Computed properties of RbLi2CaSe4 (I4mm)

RbLi2CaSe4 was derived from RbLi2BaSe4 (I4mm; itself made from KBaAg2Te4 by substitution) by replacing Ba by Ca.

VASP relaxed the cell in LDA, with PBE PAW potentials (Li_sv, Ca_sv, Se, Rb_sv), a 520 eV cutoff, Gaussian smearing of 0.1 eV. A copy was also relaxed with the machine-learned potential PET-OMat-S.

Computing times, on virtual CPUs of a shared server
Method | k-points | One run
LDA (VASP) | 10×10×10 | 3.7 min on 2 CPUs
PET-OMat-S | n/a | under 1 s on 1 CPU
One run is the wall time to compute the 8-atom cell from scratch, at fixed geometry with those k-points, plus any analysis of its bands, orbitals and charges, which differs between methods.

The density of states is a broadened average over interpolated bands, and can be 20% or more from the value at the Fermi level itself. The orbitals' densities at the program's own Fermi level add up to more than the LDA density of states. Two such values in three are over 10% too low, and some by half.

The crystal is tetragonal, I4mm (No. 107), with a = 3.938 Å, c = 22.549 Å. Its sites are Li 4b (0, 1/2, 0.2560); Se 4b (0, 1/2, 0.4837), 2a (0, 0, 0.6946), 2a (0, 0, 0.3313); Rb 2a (0, 0, 0.1140); Ca 2a (0, 0, 0.8806).

At 0 K, PET-OMat-S finds a vibration that is very soft or unstable.

Property | LDA | PET-OMat-S
Formation energy (eV/atom) | −1.233 | −1.162
Volume per atom (Å³) | 21.85 | 24.00
Bulk modulus (GPa) | n/a | 33
Density of states at E_F (states/eV per atom) | 0.20 | n/a

It has no band gap in LDA, and the states at the Fermi level are mainly Se p.